Relaxed structures: SnGe5

Biaxial strain was applied to SnGe5 in the (001) plane. Positive strain is tensile. Indices refer to the conventional cell of the ordered crystal (C2/m). On the cubic axes of the simpler crystal in which Ge and Sn aren't told apart, (001) is of the type {311}. The atoms and the rest of the lattice relaxed, so that the only stress is the imposed one.

SnGe5 (C2/m), relaxed in PBE (VASP):
{"group": "C2/m", "cell": {"a": 13.859, "b": 4.185, "c": 11.817, "beta": 115.19}, "sites": [["Ge", "4i", 0.0718, 0.5, 0.8509], ["Ge", "4i", 0.0767, 0, 0.972], ["Ge", "4i", 0.0802, 0, 0.4756], ["Ge", "4i", 0.0848, 0.5, 0.3581], ["Ge", "4i", 0.2478, 0, 0.6738], ["Sn", "4i", 0.2479, 0.5, 0.8109]]}

SnGe5 (C2/m), relaxed in r2SCAN (GPAW):
{"group": "C2/m", "cell": {"a": 13.661, "b": 4.121, "c": 11.649, "beta": 115.2}, "sites": [["Ge", "4i", 0.0719, 0.5, 0.8507], ["Ge", "4i", 0.0766, 0, 0.972], ["Ge", "4i", 0.0803, 0, 0.4757], ["Ge", "4i", 0.0848, 0.5, 0.3581], ["Ge", "4i", 0.2479, 0, 0.6741], ["Sn", "4i", 0.2479, 0.5, 0.8109]]}

SnGe5 (C2/m), relaxed in LDA (CP2K):
{"group": "C2/m", "cell": {"a": 13.444, "b": 4.059, "c": 11.457, "beta": 115.19}, "sites": [["Ge", "4i", 0.0721, 0.5, 0.8509], ["Ge", "4i", 0.0768, 0, 0.9721], ["Ge", "4i", 0.0802, 0, 0.4757], ["Ge", "4i", 0.0847, 0.5, 0.3581], ["Ge", "4i", 0.248, 0, 0.6743], ["Sn", "4i", 0.248, 0.5, 0.8108]]}

SnGe5 (C2/m), -1% biaxial strain in the (001) plane, relaxed in PBE (VASP):
{"group": "C2/m", "cell": {"a": 13.721, "b": 4.143, "c": 11.879, "beta": 114.97}, "sites": [["Ge", "4i", 0.0713, 0.5, 0.8504], ["Ge", "4i", 0.0769, 0, 0.9719], ["Ge", "4i", 0.0805, 0, 0.4759], ["Ge", "4i", 0.0845, 0.5, 0.3578], ["Ge", "4i", 0.2474, 0, 0.6736], ["Sn", "4i", 0.2485, 0.5, 0.8114]]}

SnGe5 (C2/m), -1% biaxial strain in the (001) plane, relaxed in LDA (CP2K):
{"group": "C2/m", "cell": {"a": 13.31, "b": 4.019, "c": 11.511, "beta": 115.03}, "sites": [["Ge", "4i", 0.0718, 0.5, 0.8507], ["Ge", "4i", 0.0771, 0, 0.9722], ["Ge", "4i", 0.0803, 0, 0.4756], ["Ge", "4i", 0.0844, 0.5, 0.3578], ["Ge", "4i", 0.2475, 0, 0.6739], ["Sn", "4i", 0.2483, 0.5, 0.811]]}

SnGe5 (C2/m), -0.5% biaxial strain in the (001) plane, relaxed in PBE (VASP):
{"group": "C2/m", "cell": {"a": 13.79, "b": 4.164, "c": 11.85, "beta": 115.08}, "sites": [["Ge", "4i", 0.0715, 0.5, 0.8505], ["Ge", "4i", 0.0768, 0, 0.9719], ["Ge", "4i", 0.0804, 0, 0.4758], ["Ge", "4i", 0.0847, 0.5, 0.358], ["Ge", "4i", 0.2476, 0, 0.6738], ["Sn", "4i", 0.2482, 0.5, 0.8113]]}

SnGe5 (C2/m), -0.5% biaxial strain in the (001) plane, relaxed in LDA (CP2K):
{"group": "C2/m", "cell": {"a": 13.377, "b": 4.039, "c": 11.485, "beta": 115.11}, "sites": [["Ge", "4i", 0.072, 0.5, 0.8508], ["Ge", "4i", 0.0769, 0, 0.9722], ["Ge", "4i", 0.0803, 0, 0.4757], ["Ge", "4i", 0.0845, 0.5, 0.3579], ["Ge", "4i", 0.2477, 0, 0.6741], ["Sn", "4i", 0.2481, 0.5, 0.8109]]}

SnGe5 (C2/m), +0.5% biaxial strain in the (001) plane, relaxed in PBE (VASP):
{"group": "C2/m", "cell": {"a": 13.928, "b": 4.206, "c": 11.788, "beta": 115.28}, "sites": [["Ge", "4i", 0.072, 0.5, 0.851], ["Ge", "4i", 0.0765, 0, 0.972], ["Ge", "4i", 0.0802, 0, 0.4756], ["Ge", "4i", 0.085, 0.5, 0.3582], ["Ge", "4i", 0.248, 0, 0.674], ["Sn", "4i", 0.2476, 0.5, 0.8106]]}

SnGe5 (C2/m), +0.5% biaxial strain in the (001) plane, relaxed in LDA (CP2K):
{"group": "C2/m", "cell": {"a": 13.512, "b": 4.08, "c": 11.429, "beta": 115.26}, "sites": [["Ge", "4i", 0.0723, 0.5, 0.851], ["Ge", "4i", 0.0767, 0, 0.9721], ["Ge", "4i", 0.0802, 0, 0.4756], ["Ge", "4i", 0.0849, 0.5, 0.3582], ["Ge", "4i", 0.2481, 0, 0.6745], ["Sn", "4i", 0.2478, 0.5, 0.8106]]}

SnGe5 (C2/m), +1% biaxial strain in the (001) plane, relaxed in PBE (VASP):
{"group": "C2/m", "cell": {"a": 13.998, "b": 4.227, "c": 11.759, "beta": 115.36}, "sites": [["Ge", "4i", 0.0722, 0.5, 0.8511], ["Ge", "4i", 0.0764, 0, 0.972], ["Ge", "4i", 0.0801, 0, 0.4755], ["Ge", "4i", 0.0852, 0.5, 0.3583], ["Ge", "4i", 0.2483, 0, 0.6742], ["Sn", "4i", 0.2475, 0.5, 0.8105]]}

SnGe5 (C2/m), +1% biaxial strain in the (001) plane, relaxed in LDA (CP2K):
{"group": "C2/m", "cell": {"a": 13.579, "b": 4.1, "c": 11.402, "beta": 115.35}, "sites": [["Ge", "4i", 0.0724, 0.5, 0.8511], ["Ge", "4i", 0.0765, 0, 0.9721], ["Ge", "4i", 0.0801, 0, 0.4756], ["Ge", "4i", 0.085, 0.5, 0.3583], ["Ge", "4i", 0.2483, 0, 0.6747], ["Sn", "4i", 0.2476, 0.5, 0.8106]]}

SnGe5 (C2/m), +1% biaxial strain in the (001) plane, other dimensions held, relaxed in PBE (VASP):
{"group": "C2/m", "cell": {"a": 13.998, "b": 4.227, "c": 11.839, "beta": 115.41}, "sites": [["Ge", "4i", 0.0722, 0.5, 0.8511], ["Ge", "4i", 0.0764, 0, 0.9719], ["Ge", "4i", 0.0802, 0, 0.4756], ["Ge", "4i", 0.0851, 0.5, 0.3582], ["Ge", "4i", 0.2482, 0, 0.6743], ["Sn", "4i", 0.2476, 0.5, 0.8106]]}

SnGe5 (C2/m), +1% biaxial strain in the (001) plane, other dimensions held, relaxed in LDA (CP2K):
{"group": "C2/m", "cell": {"a": 13.579, "b": 4.1, "c": 11.478, "beta": 115.41}, "sites": [["Ge", "4i", 0.0724, 0.5, 0.8511], ["Ge", "4i", 0.0766, 0, 0.9721], ["Ge", "4i", 0.0802, 0, 0.4756], ["Ge", "4i", 0.0849, 0.5, 0.3582], ["Ge", "4i", 0.2483, 0, 0.6747], ["Sn", "4i", 0.2477, 0.5, 0.8105]]}
